Crystal record: ZrTiAs2O (C2/m)

This crystal was modelled from Hf2N2O (C2/m) by replacing Hf by Ti, then replacing 50% of the Ti by Zr in an ordered pattern, then replacing N by As.

We optimised the atoms and lattice with plane-wave r2SCAN in our DFT code, keeping the symmetry. For comparison we relaxed it with PBEsol (our DFT code), the machine-learned potential SevenNet-0 and r2SCAN+D3(BJ) (our DFT code).

Computing times, on virtual CPUs of a shared Intel Xeon server
Method | k-points | One run
r2SCAN (our DFT code) | 8×8×5 | 2.3 min on 2 CPUs
PBEsol (our DFT code) | 8×8×5 | 2.5 min on 1 CPU
MVS (VASP) | 8×8×5 | not given
r2SCAN+D3(BJ) (our DFT code) | 8×8×5 | 2.7 min on 1 CPU
HISS+SOC (our DFT code) | 4×4×3 | 11 min on 6 CPUs
HSE06 (our DFT code) | 8×8×5 | 2.3 min on 8 CPUs
SevenNet-0 | n/a | under 1 s on 1 CPU
PBEsol+DMFT (w2dynamics) | 8×8×8 | not given
One run is the wall time to compute the 10-atom cell from scratch, at fixed geometry with those k-points, plus any analysis of its bands, orbitals and charges, which differs between methods. DMFT's k-points and times are for primitive cells, which can have fewer atoms, and one run covers its bands and all the iterations of its loop.

The cell's proportions changed by 28% as it relaxed. The density of states is a broadened average over interpolated bands, and can be 20% or more from the value at the Fermi level itself.

The crystal is monoclinic (C2/m). Its primitive cell in POSCAR format:
ZrTiAs2O
1.0
5.6664 -2.6372 -0.188
5.6664 2.6372 -0.188
-3.3932 0 6.2957
As O Zr Ti
4 2 2 2
Direct
0.1953 0.1953 0.1245
0.8047 0.8047 0.8755
0.4635 0.4635 0.7183
0.5365 0.5365 0.2817
0.1323 0.1323 0.6354
0.8677 0.8677 0.3646
0.0316 0.0316 0.3006
0.9684 0.9684 0.6994
0.3128 0.3128 0.8907
0.6872 0.6872 0.1093

Property | r2SCAN | PBEsol | SevenNet-0 | r2SCAN+D3(BJ)
Formation energy (eV/atom) | −1.624 | −1.462 | −1.461 | −1.629
Volume per atom (Å³) | 18.48 | 17.57 | 18.49 | 18.11
Bulk modulus (GPa) | n/a | n/a | 72 | n/a
Density of states at E_F (states/eV per atom) | 0.20 | 0.23 | n/a | 0.19
Highest phonon at Γ (cm⁻¹) | 589 | 590 | 569 | n/a

It has no band gap in r2SCAN, and the states at the Fermi level are mainly As p and Ti d. It has none in HSE06 either. Dynamical mean-field theory (PBEsol+DMFT in w2dynamics; U = 4.6 eV and J = 0.57 eV on Ti d; a static U of 2 eV on As p and 8 eV on O p) describes the paramagnet at 600 K. Such results depend on U and J, and some true Mott insulators stay metals. The paramagnet is a Fermi liquid. It has a mass enhancement of 1.1 and no large unscreened d moment.

At 0 K, r2SCAN finds no imaginary vibration at the zone centre, though SevenNet-0 finds a vibration that is very soft or unstable.